Relaxed structures: Pd2AuZn3

One point defect at a time was put into Pd2AuZn3: Zn-on-Pd antisite; Au-on-Pd antisite; Pd-on-Au antisite. The perfect cell has 24 atoms. Its lattice was held, and the atoms relaxed.

Pd2AuZn3 (P4/mmm), relaxed in r2SCAN:
{"group": "P4/mmm", "cell": {"a": 2.95, "c": 10.007}, "sites": [["Au", "1a", 0, 0, 0], ["Pd", "2g", 0, 0, 0.3395], ["Zn", "1d", 0.5, 0.5, 0.5], ["Zn", "2h", 0.5, 0.5, 0.1786]]}

A neutral Zn-on-Pd antisite in Pd2AuZn3 (P4/mmm), 24-atom cell, relaxed in r2SCAN:
{"group": "I4mm", "cell": {"a": 5.9, "c": 20.014}, "sites": [["Au", "2a", 0, 0, 0.5048], ["Au", "2a", 0, 0, 0.9931], ["Au", "4b", 0, 0.5, 0.4998], ["Pd", "2a", 0, 0, 0.322], ["Pd", "2a", 0, 0, 0.6639], ["Pd", "2a", 0, 0, 0.8368], ["Pd", "4b", 0, 0.5, 0.1694], ["Pd", "4b", 0, 0.5, 0.3301], ["Zn", "2a", 0, 0, 0.1759], ["Zn", "8c", 0.2382, 0.2382, 0.7503], ["Zn", "8c", 0.2405, 0.2405, 0.41], ["Zn", "8c", 0.2422, 0.2422, 0.0884]]}

A neutral Zn-on-Pd antisite in Pd2AuZn3 (P4/mmm), 24-atom cell, relaxed in PBEsol:
{"group": "I4mm", "cell": {"a": 5.819, "c": 20.224}, "sites": [["Au", "2a", 0, 0, 0.5061], ["Au", "2a", 0, 0, 0.9916], ["Au", "4b", 0, 0.5, 0.5], ["Pd", "2a", 0, 0, 0.3216], ["Pd", "2a", 0, 0, 0.6627], ["Pd", "2a", 0, 0, 0.838], ["Pd", "4b", 0, 0.5, 0.1694], ["Pd", "4b", 0, 0.5, 0.33], ["Zn", "2a", 0, 0, 0.1765], ["Zn", "8c", 0.2368, 0.2368, 0.7503], ["Zn", "8c", 0.2385, 0.2385, 0.4103], ["Zn", "8c", 0.2405, 0.2405, 0.0882]]}

A neutral Au-on-Pd antisite in Pd2AuZn3 (P4/mmm), 24-atom cell, relaxed in r2SCAN:
{"group": "I4mm", "cell": {"a": 5.9, "c": 20.014}, "sites": [["Au", "2a", 0, 0, 0.0038], ["Au", "2a", 0, 0, 0.1659], ["Au", "2a", 0, 0, 0.4917], ["Au", "4b", 0, 0.5, 0.0006], ["Pd", "2a", 0, 0, 0.334], ["Pd", "2a", 0, 0, 0.6733], ["Pd", "2a", 0, 0, 0.8288], ["Pd", "4b", 0, 0.5, 0.1697], ["Pd", "4b", 0, 0.5, 0.3308], ["Zn", "8c", 0.2385, 0.2385, 0.5877], ["Zn", "8c", 0.2433, 0.2433, 0.9108], ["Zn", "8c", 0.2483, 0.2483, 0.2515]]}

A neutral Au-on-Pd antisite in Pd2AuZn3 (P4/mmm), 24-atom cell, relaxed in PBEsol:
{"group": "I4mm", "cell": {"a": 5.819, "c": 20.224}, "sites": [["Au", "2a", 0, 0, 0.0052], ["Au", "2a", 0, 0, 0.1646], ["Au", "2a", 0, 0, 0.4911], ["Au", "4b", 0, 0.5, 0.0005], ["Pd", "2a", 0, 0, 0.3349], ["Pd", "2a", 0, 0, 0.674], ["Pd", "2a", 0, 0, 0.828], ["Pd", "4b", 0, 0.5, 0.1696], ["Pd", "4b", 0, 0.5, 0.3309], ["Zn", "8c", 0.2371, 0.2371, 0.5876], ["Zn", "8c", 0.2418, 0.2418, 0.911], ["Zn", "8c", 0.2467, 0.2467, 0.2515]]}

A neutral Pd-on-Au antisite in Pd2AuZn3 (P4/mmm), 24-atom cell, relaxed in r2SCAN:
{"group": "I4/mmm", "cell": {"a": 5.9, "c": 20.014}, "sites": [["Au", "2b", 0, 0, 0.5], ["Au", "4c", 0, 0.5, 0], ["Pd", "2a", 0, 0, 0], ["Pd", "4e", 0, 0, 0.1701], ["Pd", "4e", 0, 0, 0.3321], ["Pd", "8g", 0, 0.5, 0.1696], ["Zn", "8f", 0.25, 0.25, 0.25], ["Zn", "16m", 0.2454, 0.2454, 0.0884]]}

A neutral Pd-on-Au antisite in Pd2AuZn3 (P4/mmm), 24-atom cell, relaxed in PBEsol:
{"group": "I4/mmm", "cell": {"a": 5.819, "c": 20.224}, "sites": [["Au", "2b", 0, 0, 0.5], ["Au", "4c", 0, 0.5, 0], ["Pd", "2a", 0, 0, 0], ["Pd", "4e", 0, 0, 0.1699], ["Pd", "4e", 0, 0, 0.332], ["Pd", "8g", 0, 0.5, 0.1694], ["Zn", "8f", 0.25, 0.25, 0.25], ["Zn", "16m", 0.2461, 0.2461, 0.0882]]}
